Mn6SSe4Te (P3m1)

This crystal was derived from Zn6SSe4Te (P3m1; itself made from ZnSe by substitution) by replacing Zn by Mn.

VASP relaxed the cell in PBEsol, with PBE PAW potentials (S, Mn_pv, Se, Te), a 500 eV cutoff, Gaussian smearing of 0.1 eV. That geometry also served for r2SCAN (VASP). A copy was also relaxed with the machine-learned potential PET-OMat-S.

Computing times, on virtual CPUs of a shared server
Method | k-points | One run
PBEsol (VASP) | 9×9×2 | 4.5 min on 12 CPUs
r2SCAN (VASP) | 9×9×2 | 29 min on 8 CPUs
HSE06 (VASP) | 5×5×1 | 11 min on 16 CPUs
PET-OMat-S | n/a | under 1 s on 1 CPU
One run is the wall time to compute the 12-atom cell from scratch, at fixed geometry with those k-points, plus any analysis of its bands, orbitals and charges, which differs between methods.

The formation energy's elemental references include antiferromagnetic fcc Mn and the S8 molecule. The spins were started parallel, and another order may lie lower.

The crystal is trigonal, P3m1 (No. 156), with a = 4.098 Å, c = 20.344 Å. Its sites are S 1b (1/3, 2/3, 0.2936); Mn 1a (0, 0, 0.0108), 1c (2/3, 1/3, 0.8472), 1b (1/3, 2/3, 0.6550), 1a (0, 0, 0.4899), 1c (2/3, 1/3, 0.3236), 1b (1/3, 2/3, 0.1763); Se 1c (2/3, 1/3, 0.9688), 1a (0, 0, 0.6141), 1c (2/3, 1/3, 0.4486), 1a (0, 0, 0.1342); Te 1b (1/3, 2/3, 0.7880).

Property | PBEsol | PET-OMat-S | r2SCAN
Formation energy (eV/atom) | −0.140 | −0.336 | n/a
Spin moment per atom (μB) | 2.41 | n/a | 2.49
Volume per atom (Å³) | 24.65 | 26.27 | n/a
Bulk modulus (GPa) | n/a | 44 | n/a

It has no band gap in PBEsol, and the states at the Fermi level are mainly Mn d. In GPAW, PBEsol gives a formation energy of −0.095 eV/atom.

At 0 K, PET-OMat-S finds no imaginary vibration in a supercell of 48 atoms.